Crystal record: HfNb2CN2 (P3m1)

The starting structure is that of NbN (Fm-3m), with 1/3 of the Nb replaced by Hf and 1/3 of the N replaced by C in one ordered arrangement.

How was it computed?
Quantum ESPRESSO relaxed the cell in LDA, with GBRV 1.5 ultrasoft LDA pseudopotentials, cutoffs of 45 Ry for the orbitals and 360 Ry for the density, and Gaussian smearing of 0.1 eV. A copy was also relaxed with the machine-learned potential SevenNet-0 and BLYP (VASP).

Computing times, on virtual CPUs of a shared server
Method | k-points | One run
LDA (Quantum ESPRESSO) | 13×13×5 | 2.5 min on 2 CPUs
BLYP (VASP) | 13×13×5 | not given
r2SCAN (VASP) | 13×13×5 | not given
SevenNet-0 | n/a | under 1 s on 1 CPU
One run is the wall time to compute the 6-atom cell from scratch, at fixed geometry with those k-points, plus any analysis of its bands, orbitals and charges, which differs between methods.

A machine-learned potential finds that this structure, once disturbed, distorts and gains at least 13 meV per atom. The density of states is a broadened average over interpolated bands, and can be 20% or more from the value at the Fermi level itself. The formation energy's elemental references include diamond-cubic C.

Where are the atoms?
The crystal is trigonal (P3m1). Its primitive cell in JSON:
{"lattice_angstrom": [[-1.5648, 2.7104, 0.0], [-1.5648, -2.7104, 0.0], [0.0, 0.0, 7.6414]], "species": ["C", "N", "N", "Nb", "Nb", "Hf"], "fractional": [[0.3333, 0.6667, 0.339], [0.0, 0.0, 0.9948], [0.6667, 0.3333, 0.6693], [0.3333, 0.6667, 0.8268], [0.0, 0.0, 0.5031], [0.6667, 0.3333, 0.1669]]}

What does the calculation predict?
Formation energy (eV/atom): LDA gives −1.373, SevenNet-0 gives −1.051, BLYP gives −0.979
Volume per atom (Å³): LDA gives 10.80, SevenNet-0 gives 11.44, BLYP gives 11.88
Bulk modulus (GPa): SevenNet-0 gives 312
Density of states at E_F (states/eV per atom): LDA gives 0.40, BLYP gives 0.49

It has no band gap in LDA, and the states at the Fermi level are mainly Nb d.

What is known of its stability?
At 0 K, SevenNet-0 finds it unstable, with imaginary vibration in a supercell of 24 atoms (down to 86i cm⁻¹).